Relaxed structures: Y3Ru2Al9

In Y3Ru2Al9, one Al atom in 18 (8-fold site) was replaced by Ga or Ge. All runs used one cell of 28 atoms, in which the atoms and the lattice relaxed.

Y3Ru2Al9 (Immm), relaxed in BEEF-vdW (VASP):
{"group": "Immm", "cell": {"a": 4.32, "b": 9.58, "c": 12.445}, "sites": [["Al", "2d", 0, 0.5, 0], ["Al", "8l", 0, 0.2839, 0.1283], ["Al", "8l", 0, 0.3612, 0.3509], ["Ru", "4h", 0, 0.172, 0.5], ["Y", "2a", 0, 0, 0], ["Y", "4i", 0, 0, 0.297]]}

Y3Ru2Al9 (Immm), relaxed in HSE06 (our DFT code):
{"group": "Immm", "cell": {"a": 4.287, "b": 9.575, "c": 12.395}, "sites": [["Al", "2d", 0, 0.5, 0], ["Al", "8l", 0, 0.2846, 0.1267], ["Al", "8l", 0, 0.3604, 0.3524], ["Ru", "4h", 0, 0.1713, 0.5], ["Y", "2a", 0, 0, 0], ["Y", "4i", 0, 0, 0.2979]]}

Ga substituting for Al (8-fold site) in Y3Ru2Al9 (Immm), 1 in 18, relaxed in r2SCAN (our DFT code):
{"group": "C2/m", "cell": {"a": 13.135, "b": 9.539, "c": 8.621, "beta": 109.15}, "sites": [["Al", "2d", 0, 0.5, 0.5], ["Al", "8j", 0.1251, 0.2845, 0.0626], ["Al", "8j", 0.1255, 0.2832, 0.5626], ["Al", "8j", 0.1494, 0.14, 0.3244], ["Al", "8j", 0.1501, 0.1401, 0.8253], ["Ga", "2b", 0, 0.5, 0], ["Ru", "8j", 0.0002, 0.3257, 0.7491], ["Y", "2a", 0, 0, 0], ["Y", "2c", 0, 0, 0.5], ["Y", "4i", 0.2022, 0.5, 0.851], ["Y", "4i", 0.2023, 0.5, 0.3513]]}

Ga substituting for Al (8-fold site) in Y3Ru2Al9 (Immm), 1 in 18, relaxed in PBEsol (our DFT code):
{"group": "C2/m", "cell": {"a": 13.037, "b": 9.494, "c": 8.587, "beta": 109.22}, "sites": [["Al", "2d", 0, 0.5, 0.5], ["Al", "8j", 0.1263, 0.2849, 0.0632], ["Al", "8j", 0.1267, 0.2835, 0.5632], ["Al", "8j", 0.1485, 0.1392, 0.324], ["Al", "8j", 0.1491, 0.1394, 0.8249], ["Ga", "2b", 0, 0.5, 0], ["Ru", "8j", 0.0002, 0.3278, 0.7492], ["Y", "2a", 0, 0, 0], ["Y", "2c", 0, 0, 0.5], ["Y", "4i", 0.2024, 0.5, 0.8512], ["Y", "4i", 0.2025, 0.5, 0.3512]]}

Ga substituting for Al (8-fold site) in Y3Ru2Al9 (Immm), 1 in 18, relaxed in BEEF-vdW (VASP):
{"group": "C2/m", "cell": {"a": 13.168, "b": 9.574, "c": 8.651, "beta": 109.18}, "sites": [["Al", "2d", 0, 0.5, 0.5], ["Al", "8j", 0.1276, 0.284, 0.0639], ["Al", "8j", 0.1276, 0.2834, 0.5638], ["Al", "8j", 0.1497, 0.1388, 0.3248], ["Al", "8j", 0.1502, 0.1389, 0.8253], ["Ga", "2b", 0, 0.5, 0], ["Ru", "8j", 0.0002, 0.3262, 0.7489], ["Y", "2a", 0, 0, 0], ["Y", "2c", 0, 0, 0.5], ["Y", "4i", 0.2025, 0.5, 0.8511], ["Y", "4i", 0.2025, 0.5, 0.3514]]}

Ga substituting for Al (8-fold site) in Y3Ru2Al9 (Immm), 1 in 18, relaxed in HSE06 (our DFT code):
{"group": "C2/m", "cell": {"a": 13.105, "b": 9.567, "c": 8.584, "beta": 109.12}, "sites": [["Al", "2d", 0, 0.5, 0.5], ["Al", "8j", 0.126, 0.284, 0.5629], ["Al", "8j", 0.1262, 0.285, 0.0632], ["Al", "8j", 0.1481, 0.1396, 0.3239], ["Al", "8j", 0.1486, 0.1397, 0.8245], ["Ga", "2b", 0, 0.5, 0], ["Ru", "8j", 0.0002, 0.3272, 0.7491], ["Y", "2a", 0, 0, 0], ["Y", "2c", 0, 0, 0.5], ["Y", "4i", 0.2018, 0.5, 0.851], ["Y", "4i", 0.2018, 0.5, 0.3509]]}

Ge substituting for Al (8-fold site) in Y3Ru2Al9 (Immm), 1 in 18, relaxed in r2SCAN (our DFT code):
{"group": "C2/m", "cell": {"a": 13.117, "b": 9.541, "c": 8.606, "beta": 109.14}, "sites": [["Al", "2d", 0, 0.5, 0.5], ["Al", "8j", 0.126, 0.2841, 0.5629], ["Al", "8j", 0.1282, 0.2839, 0.0642], ["Al", "8j", 0.1483, 0.14, 0.3243], ["Al", "8j", 0.1487, 0.1401, 0.8241], ["Ge", "2b", 0, 0.5, 0], ["Ru", "8j", 0.0002, 0.3287, 0.7513], ["Y", "2a", 0, 0, 0], ["Y", "2c", 0, 0, 0.5], ["Y", "4i", 0.2039, 0.5, 0.8524], ["Y", "4i", 0.2043, 0.5, 0.3519]]}

Ge substituting for Al (8-fold site) in Y3Ru2Al9 (Immm), 1 in 18, relaxed in PBEsol (our DFT code):
{"group": "C2/m", "cell": {"a": 13.021, "b": 9.498, "c": 8.572, "beta": 109.21}, "sites": [["Al", "2d", 0, 0.5, 0.5], ["Al", "8j", 0.1273, 0.2845, 0.5636], ["Al", "8j", 0.1294, 0.2843, 0.0648], ["Al", "8j", 0.1474, 0.1393, 0.3239], ["Al", "8j", 0.1476, 0.1394, 0.8236], ["Ge", "2b", 0, 0.5, 0], ["Ru", "8j", 0.0002, 0.3307, 0.7515], ["Y", "2a", 0, 0, 0], ["Y", "2c", 0, 0, 0.5], ["Y", "4i", 0.2041, 0.5, 0.8526], ["Y", "4i", 0.2045, 0.5, 0.3518]]}

Ge substituting for Al (8-fold site) in Y3Ru2Al9 (Immm), 1 in 18, relaxed in BEEF-vdW (VASP):
{"group": "C2/m", "cell": {"a": 13.15, "b": 9.578, "c": 8.635, "beta": 109.16}, "sites": [["Al", "2d", 0, 0.5, 0.5], ["Al", "8j", 0.1282, 0.2843, 0.5641], ["Al", "8j", 0.1307, 0.2836, 0.0654], ["Al", "8j", 0.1486, 0.1389, 0.3246], ["Al", "8j", 0.1487, 0.1389, 0.824], ["Ge", "2b", 0, 0.5, 0], ["Ru", "8j", 0.0002, 0.3292, 0.7512], ["Y", "2a", 0, 0, 0], ["Y", "2c", 0, 0, 0.5], ["Y", "4i", 0.2042, 0.5, 0.8525], ["Y", "4i", 0.2046, 0.5, 0.3521]]}

Ge substituting for Al (8-fold site) in Y3Ru2Al9 (Immm), 1 in 18, relaxed in HSE06 (our DFT code):
{"group": "C2/m", "cell": {"a": 13.081, "b": 9.579, "c": 8.555, "beta": 109.09}, "sites": [["Al", "2d", 0, 0.5, 0.5], ["Al", "8j", 0.127, 0.285, 0.5634], ["Al", "8j", 0.1295, 0.2847, 0.065], ["Al", "8j", 0.1468, 0.1397, 0.3236], ["Al", "8j", 0.1469, 0.1398, 0.8232], ["Ge", "2b", 0, 0.5, 0], ["Ru", "8j", 0.0002, 0.3311, 0.752], ["Y", "2a", 0, 0, 0], ["Y", "2c", 0, 0, 0.5], ["Y", "4i", 0.2038, 0.5, 0.8524], ["Y", "4i", 0.2042, 0.5, 0.3518]]}
